Relaxed structures: CsYbS2

In CsYbS2, one S atom in 16 was replaced by P, Cl or Se. All runs used one cell of 32 atoms, in which the atoms and the lattice relaxed.

CsYbS2 (P63/mmc), relaxed in r2SCAN:
{"group": "P6_3/mmc", "cell": {"a": 4.058, "c": 15.986}, "sites": [["Cs", "2c", "1/3", "2/3", 0.25], ["S", "4f", "1/3", "2/3", 0.5895], ["Yb", "2a", 0, 0, 0]]}

CsYbS2 (P63/mmc), relaxed in PBEsol:
{"group": "P6_3/mmc", "cell": {"a": 3.999, "c": 15.752}, "sites": [["Cs", "2d", "1/3", "2/3", 0.75], ["S", "4f", "1/3", "2/3", 0.0907], ["Yb", "2a", 0, 0, 0]]}

CsYbS2 (P63/mmc), relaxed in HSE06:
{"group": "P6_3/mmc", "cell": {"a": 4.154, "c": 15.669}, "sites": [["Cs", "2d", "1/3", "2/3", 0.75], ["S", "4f", "1/3", "2/3", 0.0884], ["Yb", "2a", 0, 0, 0]]}

P substituting for S in CsYbS2 (P63/mmc), 1 in 16, relaxed in r2SCAN:
{"group": "P3m1", "cell": {"a": 8.142, "c": 15.98}, "sites": [["Cs", "1a", 0, 0, 0.2497], ["Cs", "1c", "2/3", "1/3", 0.7507], ["Cs", "3d", 0.0027, 0.5014, 0.2482], ["Cs", "3d", 0.1675, 0.3351, 0.7526], ["P", "1a", 0, 0, 0.5813], ["S", "1a", 0, 0, 0.9106], ["S", "1c", "2/3", "1/3", 0.0905], ["S", "1c", "2/3", "1/3", 0.4066], ["S", "3d", 0.0001, 0.5, 0.9109], ["S", "3d", 0.1651, 0.3302, 0.4127], ["S", "3d", 0.1666, 0.3332, 0.09], ["S", "3d", 0.501, 0.002, 0.5903], ["Yb", "1b", "1/3", "2/3", 0.0005], ["Yb", "1b", "1/3", "2/3", 0.5021], ["Yb", "3d", 0.3334, 0.1667, 0.0004], ["Yb", "3d", 0.3439, 0.1719, 0.4975]]}

P substituting for S in CsYbS2 (P63/mmc), 1 in 16, relaxed in PBEsol:
{"group": "P3m1", "cell": {"a": 8.022, "c": 15.738}, "sites": [["Cs", "1a", 0, 0, 0.2498], ["Cs", "1c", "2/3", "1/3", 0.7505], ["Cs", "3d", 0.003, 0.5015, 0.2484], ["Cs", "3d", 0.1673, 0.3347, 0.7523], ["P", "1a", 0, 0, 0.5825], ["S", "1a", 0, 0, 0.9094], ["S", "1c", "2/3", "1/3", 0.0918], ["S", "1c", "2/3", "1/3", 0.4055], ["S", "3d", 0.0001, 0.5001, 0.9097], ["S", "3d", 0.1651, 0.3301, 0.4117], ["S", "3d", 0.1666, 0.3331, 0.0912], ["S", "3d", 0.501, 0.002, 0.5915], ["Yb", "1b", "1/3", "2/3", 0.0004], ["Yb", "1b", "1/3", "2/3", 0.5019], ["Yb", "3d", 0.3334, 0.1667, 0.0004], ["Yb", "3d", 0.3436, 0.1718, 0.4975]]}

Cl substituting for S in CsYbS2 (P63/mmc), 1 in 16, relaxed in r2SCAN:
{"group": "P3m1", "cell": {"a": 8.14, "c": 15.985}, "sites": [["Cl", "1a", 0, 0, 0.5935], ["Cs", "1a", 0, 0, 0.2502], ["Cs", "1c", "2/3", "1/3", 0.7508], ["Cs", "3d", 0.003, 0.5015, 0.2487], ["Cs", "3d", 0.1676, 0.3351, 0.7527], ["S", "1a", 0, 0, 0.9097], ["S", "1c", "2/3", "1/3", 0.0894], ["S", "1c", "2/3", "1/3", 0.4055], ["S", "3d", 0.0004, 0.5002, 0.9101], ["S", "3d", 0.1655, 0.331, 0.4121], ["S", "3d", 0.1665, 0.3329, 0.0891], ["S", "3d", 0.5008, 0.0016, 0.5908], ["Yb", "1b", "1/3", "2/3", 0.0001], ["Yb", "1b", "1/3", "2/3", 0.5009], ["Yb", "3d", 0.3334, 0.1667, 0.9999], ["Yb", "3d", 0.345, 0.1725, 0.4965]]}

Cl substituting for S in CsYbS2 (P63/mmc), 1 in 16, relaxed in PBEsol:
{"group": "P3m1", "cell": {"a": 8.023, "c": 15.747}, "sites": [["Cl", "1a", 0, 0, 0.5941], ["Cs", "1a", 0, 0, 0.2501], ["Cs", "1c", "2/3", "1/3", 0.7507], ["Cs", "3d", 0.003, 0.5015, 0.2488], ["Cs", "3d", 0.1676, 0.3351, 0.7527], ["S", "1a", 0, 0, 0.9085], ["S", "1c", "2/3", "1/3", 0.0906], ["S", "1c", "2/3", "1/3", 0.4044], ["S", "3d", 0.0005, 0.5002, 0.9089], ["S", "3d", 0.1657, 0.3313, 0.4108], ["S", "3d", 0.1664, 0.3329, 0.0903], ["S", "3d", 0.5006, 0.0013, 0.5919], ["Yb", "1b", "1/3", "2/3", 0.0001], ["Yb", "1b", "1/3", "2/3", 0.501], ["Yb", "3d", 0.3335, 0.1667, 0.9999], ["Yb", "3d", 0.3442, 0.1721, 0.4968]]}

Cl substituting for S in CsYbS2 (P63/mmc), 1 in 16, relaxed in HSE06:
{"group": "P3m1", "cell": {"a": 8.316, "c": 15.714}, "sites": [["Cl", "1a", 0, 0, 0.5954], ["Cs", "1a", 0, 0, 0.2509], ["Cs", "1c", "2/3", "1/3", 0.7505], ["Cs", "3d", 0.0031, 0.5016, 0.2487], ["Cs", "3d", 0.1681, 0.3362, 0.7531], ["S", "1a", 0, 0, 0.9106], ["S", "1c", "2/3", "1/3", 0.088], ["S", "1c", "2/3", "1/3", 0.4051], ["S", "3d", 0.0001, 0.5001, 0.9112], ["S", "3d", 0.1663, 0.3326, 0.4126], ["S", "3d", 0.1664, 0.3329, 0.0878], ["S", "3d", 0.5003, 0.0006, 0.5901], ["Yb", "1b", "1/3", "2/3", 0.0002], ["Yb", "1b", "1/3", "2/3", 0.5004], ["Yb", "3d", 0.3334, 0.1667, 0.9998], ["Yb", "3d", 0.3452, 0.1726, 0.4963]]}

Se substituting for S in CsYbS2 (P63/mmc), 1 in 16, relaxed in r2SCAN:
{"group": "P3m1", "cell": {"a": 8.139, "c": 16.028}, "sites": [["Cs", "1a", 0, 0, 0.2499], ["Cs", "1c", "2/3", "1/3", 0.7491], ["Cs", "3d", 0.0014, 0.5007, 0.249], ["Cs", "3d", 0.17, 0.3399, 0.7527], ["S", "1a", 0, 0, 0.9107], ["S", "1c", "2/3", "1/3", 0.0896], ["S", "1c", "2/3", "1/3", 0.4072], ["S", "3d", 0.1664, 0.3329, 0.4103], ["S", "3d", 0.1665, 0.3331, 0.0895], ["S", "3d", 0.5002, 0.0005, 0.9116], ["S", "3d", 0.5003, 0.0005, 0.5882], ["Se", "1a", 0, 0, 0.5947], ["Yb", "1b", "1/3", "2/3", 0.0007], ["Yb", "1b", "1/3", "2/3", 0.4995], ["Yb", "3d", 0.3332, 0.1666, 0.0004], ["Yb", "3d", 0.339, 0.1695, 0.4976]]}

Se substituting for S in CsYbS2 (P63/mmc), 1 in 16, relaxed in PBEsol:
{"group": "P3m1", "cell": {"a": 8.021, "c": 15.788}, "sites": [["Cs", "1a", 0, 0, 0.25], ["Cs", "1c", "2/3", "1/3", 0.749], ["Cs", "3d", 0.0015, 0.5008, 0.249], ["Cs", "3d", 0.1702, 0.3404, 0.7528], ["S", "1a", 0, 0, 0.9094], ["S", "1c", "2/3", "1/3", 0.0908], ["S", "1c", "2/3", "1/3", 0.4059], ["S", "3d", 0.1664, 0.3328, 0.4091], ["S", "3d", 0.1665, 0.333, 0.0908], ["S", "3d", 0.5003, 0.0005, 0.9104], ["S", "3d", 0.5003, 0.0006, 0.5895], ["Se", "1a", 0, 0, 0.596], ["Yb", "1b", "1/3", "2/3", 0.0008], ["Yb", "1b", "1/3", "2/3", 0.4995], ["Yb", "3d", 0.3331, 0.1666, 0.0004], ["Yb", "3d", 0.3391, 0.1695, 0.4975]]}

Se substituting for S in CsYbS2 (P63/mmc), 1 in 16, relaxed in HSE06:
{"group": "P3m1", "cell": {"a": 8.334, "c": 15.699}, "sites": [["Cs", "1a", 0, 0, 0.2502], ["Cs", "1c", "2/3", "1/3", 0.7494], ["Cs", "3d", 0.0018, 0.5009, 0.2489], ["Cs", "3d", 0.1696, 0.3392, 0.7525], ["S", "1a", 0, 0, 0.9117], ["S", "1c", "2/3", "1/3", 0.0884], ["S", "1c", "2/3", "1/3", 0.4071], ["S", "3d", 0.1664, 0.3328, 0.4121], ["S", "3d", 0.1665, 0.3329, 0.0884], ["S", "3d", 0.5002, 0.0003, 0.9127], ["S", "3d", 0.5005, 0.0009, 0.5874], ["Se", "1a", 0, 0, 0.5919], ["Yb", "1b", "1/3", "2/3", 0.0007], ["Yb", "1b", "1/3", "2/3", 0.5002], ["Yb", "3d", 0.3331, 0.1665, 0.0004], ["Yb", "3d", 0.3407, 0.1704, 0.4977]]}
